V6PbGe (P-6m2)

This crystal was built from V6SnGe (P-6m2; itself made from Mn3Sn by substitution) by replacing Sn by Pb.

Method
Structure relaxed by PBEsol in the program Quantum ESPRESSO. Also run on that structure: rSCAN (GPAW). Relaxed separately: the machine-learned potential PET-OMAD-S.

Computing times, on virtual CPUs of a shared server
Method | k-points | One run
PBEsol (Quantum ESPRESSO) | 8×8×8 | 2.9 min on 8 CPUs
rSCAN (GPAW) | 8×8×8 | not given
PET-OMAD-S | n/a | under 1 s on 1 CPU
One run is the wall time to compute the 8-atom cell from scratch, at fixed geometry with those k-points, plus any analysis of its bands, orbitals and charges, which differs between methods.

A machine-learned potential finds that this structure, once disturbed, distorts and gains at least 33 meV per atom. The density of states is a broadened average over interpolated bands, and can be 20% or more from the value at the Fermi level itself. The k-mesh alone can make changes of about 3% in the density of states, so its trend here is hardly resolved.

Properties
Formation energy (eV/atom): PBEsol gives 0.036, PET-OMAD-S gives 0.015
Volume per atom (Å³): PBEsol gives 14.42, PET-OMAD-S gives 14.35
Density of states at E_F (states/eV per atom): PBEsol gives 1.25, rSCAN gives 1.11

It has no band gap in PBEsol, and the states at the Fermi level are mainly V d.

Stability
At 0 K, PET-OMAD-S finds it unstable against strain. In PBEsol it is unstable against its elements.

Structure
{"space_group": "P-6m2 (No. 187)", "abc_angstrom": [5.498, 5.498, 4.408], "angles": [90, 90, 120], "sites": [["V", "3k", 0.2935, 0.1467, 0.5], ["V", "3j", 0.1666, 0.3332, 0], ["Ge", "1d", 0.3333, 0.6667, 0.5], ["Pb", "1e", 0.6667, 0.3333, 0]]}